Orthorhombic TaW2Pb from first principles

This crystal was derived from Nb3Sn (Pm-3n) by replacing Nb by W, then replacing 33.3% of the W by Ta in an ordered pattern, then replacing Sn by Pb.

The geometry is from r2SCAN (VASP, 500 eV cutoff) under symmetry constraints. Single-point runs followed with the hybrid HSE06 (VASP). Values from PBEsol (GPAW) and the machine-learned potential SevenNet-0 follow a separate relaxation.

Computing times, on virtual CPUs of a shared Intel Xeon server
Method | k-points | One run
r2SCAN (VASP) | 7×7×7 | not given
r2SCAN (GPAW) | 7×7×7 | 2.7 min on 8 CPUs
PBEsol (GPAW) | 7×7×7 | 3.9 min on 2 CPUs
SCAN (VASP) | 7×7×7 | not given
HSE06 (VASP) | 6×6×6 | not given
SevenNet-0 | n/a | under 1 s on 1 CPU
One run is the wall time to compute the 8-atom cell from scratch, at fixed geometry with those k-points, plus any analysis of its bands, orbitals and charges, which differs between methods. HSE06 (VASP) takes its exact exchange from every second k-point along each axis.

HSE06 tends to make a metal's bands too wide and its moments too large, so a GGA is often nearer to measurement. The density of states is a broadened average over interpolated bands, and can be 20% or more from the value at the Fermi level itself.

The crystal is orthorhombic (Ama2). Its primitive cell in POSCAR format:
TaW2Pb
1.0
5.2215 0 -0.0046
0 5.2218 0
-0.0046 0 5.2215
Ta W Pb
2 4 2
Direct
0.2517 0 0.5006
0.0006 0.5 0.7517
0.7505 0 0.5003
0.4988 0.75 0.9988
0.4988 0.25 0.9988
0.0003 0.5 0.2505
0.9978 0 0.0015
0.5015 0.5 0.4978

Formation energy (eV/atom): r2SCAN gives 0.552, PBEsol gives 0.499, SevenNet-0 gives 0.466
Volume per atom (Å³): r2SCAN gives 17.80, PBEsol gives 17.47, SevenNet-0 gives 18.32
Density of states at E_F (states/eV per atom): r2SCAN gives 0.46, HSE06 gives 0.37, PBEsol gives 0.48

It has no band gap in r2SCAN, and the states at the Fermi level are mainly W d and Ta d. It has none in HSE06 either.

At 0 K, SevenNet-0 finds it unstable, with imaginary vibration at the zone centre (down to 30i cm⁻¹). In r2SCAN it is unstable against its elements.